Relaxed structures: MnCoFe2

A uniaxial stress strained MnCoFe2 along [001]. Positive strain is tensile. The atoms and the rest of the lattice relaxed, so that the only stress is the imposed one.

MnCoFe2 (P4/mmm), spin-polarized, relaxed in LDA (GPAW):
{"group": "P4/mmm", "cell": {"a": 2.712, "c": 5.647}, "sites": [["Co", "1d", 0.5, 0.5, 0.5], ["Fe", "2g", 0, 0, 0.2467], ["Mn", "1c", 0.5, 0.5, 0]]}

MnCoFe2 (P4/mmm), -0.75% uniaxial strain along [001], spin-polarized, relaxed in PBEsol (VASP):
{"group": "P4/mmm", "cell": {"a": 2.777, "c": 5.6}, "sites": [["Co", "1d", 0.5, 0.5, 0.5], ["Fe", "2g", 0, 0, 0.2488], ["Mn", "1c", 0.5, 0.5, 0]]}

MnCoFe2 (P4/mmm), +0.75% uniaxial strain along [001], spin-polarized, relaxed in PBEsol (VASP):
{"group": "P4/mmm", "cell": {"a": 2.759, "c": 5.684}, "sites": [["Co", "1d", 0.5, 0.5, 0.5], ["Fe", "2g", 0, 0, 0.2489], ["Mn", "1c", 0.5, 0.5, 0]]}

MnCoFe2 (P4/mmm), +1.5% uniaxial strain along [001], spin-polarized, relaxed in PBEsol (VASP):
{"group": "P4/mmm", "cell": {"a": 2.75, "c": 5.727}, "sites": [["Co", "1d", 0.5, 0.5, 0.5], ["Fe", "2g", 0, 0, 0.2489], ["Mn", "1c", 0.5, 0.5, 0]]}

MnCoFe2 (P4/mmm), +1.5% uniaxial strain along [001], spin-polarized, relaxed in LDA (GPAW):
{"group": "P4/mmm", "cell": {"a": 2.693, "c": 5.733}, "sites": [["Co", "1d", 0.5, 0.5, 0.5], ["Fe", "2g", 0, 0, 0.2463], ["Mn", "1c", 0.5, 0.5, 0]]}

MnCoFe2 (P4/mmm), +1.5% uniaxial strain along [001], other dimensions held, spin-polarized, relaxed in PBEsol (VASP):
{"group": "P4/mmm", "cell": {"a": 2.768, "c": 5.727}, "sites": [["Co", "1d", 0.5, 0.5, 0.5], ["Fe", "2g", 0, 0, 0.2489], ["Mn", "1c", 0.5, 0.5, 0]]}
